Crystal record: Sr4Ni4Sn7Si (Cm)

Sr4Ni4Sn7Si was modelled from SrNiSi2 (Cmcm) by replacing 87.5% of the Si by Sn in an ordered pattern.

Structure relaxed by PBEsol in a DFT program. Relaxed separately: the hybrid HSE06 and the machine-learned potential SevenNet-0.

Computing times, on virtual CPUs of a shared AMD EPYC server
Method | k-points | One run
PBEsol | 6×6×4 | 2.1 min on 2 CPUs
r2SCAN | 6×6×4 | 1.9 min on 2 CPUs
HSE06 | 6×6×4 | 2.2 min on 16 CPUs
SevenNet-0 | n/a | under 1 s on 1 CPU
One run is the wall time to compute the 16-atom cell from scratch, at fixed geometry with those k-points, plus any analysis of its bands, orbitals and charges, which differs between methods.

The properties listed below are for a state with no moment on Ni. HSE06 tends to make a metal's bands too wide and its moments too large, so a GGA is often nearer to measurement. The density of states is a broadened average over interpolated bands, and can be 20% or more from the value at the Fermi level itself.

Property | PBEsol | HSE06 | SevenNet-0
Formation energy (eV/atom) | −0.529 | −0.493 | −0.510
Volume per atom (Å³) | 22.97 | 23.46 | 24.14
Bulk modulus (GPa) | n/a | n/a | 59
Density of states within 0.4 eV of E_F (states/eV per atom) | 0.50 | 0.38 | n/a
Shear modulus (GPa) | n/a | n/a | 17

It has no band gap in PBEsol, and the states at the Fermi level are mainly Sn p and Ni d. It has none in HSE06 either. r2SCAN in a DFT program disagrees on the shear modulus, giving 35 GPa.

At 0 K, r2SCAN in a DFT program finds no imaginary vibration at the zone centre. Its PBEsol energy of mixing from SrNiSi2 and SrNiSn2 in the Cmcm structure is +18 meV/atom.

The crystal is monoclinic (Cm). Its primitive cell in fractional coordinates:
a, b, c = 6.353, 6.353, 9.388 Å; α, β, γ = 99.97°, 80.03°, 91.4°
Si 0.1002 0.6498 0.0987
Sn 0.601 0.149 0.0936
Sn 0.3809 0.837 0.9145
Sn 0.913 0.3691 0.9145
Sn 0.7538 0.9962 0.4975
Sn 0.2469 0.5031 0.4987
Sn 0.7539 0.5032 0.4984
Sn 0.2468 0.9961 0.4984
Ni 0.0394 0.7106 0.343
Ni 0.5329 0.2171 0.3658
Ni 0.4645 0.7845 0.6401
Ni 0.9655 0.2855 0.6401
Sr 0.9217 0.8283 0.7873
Sr 0.4366 0.3134 0.7818
Sr 0.5718 0.6788 0.2138
Sr 0.0712 0.1782 0.2138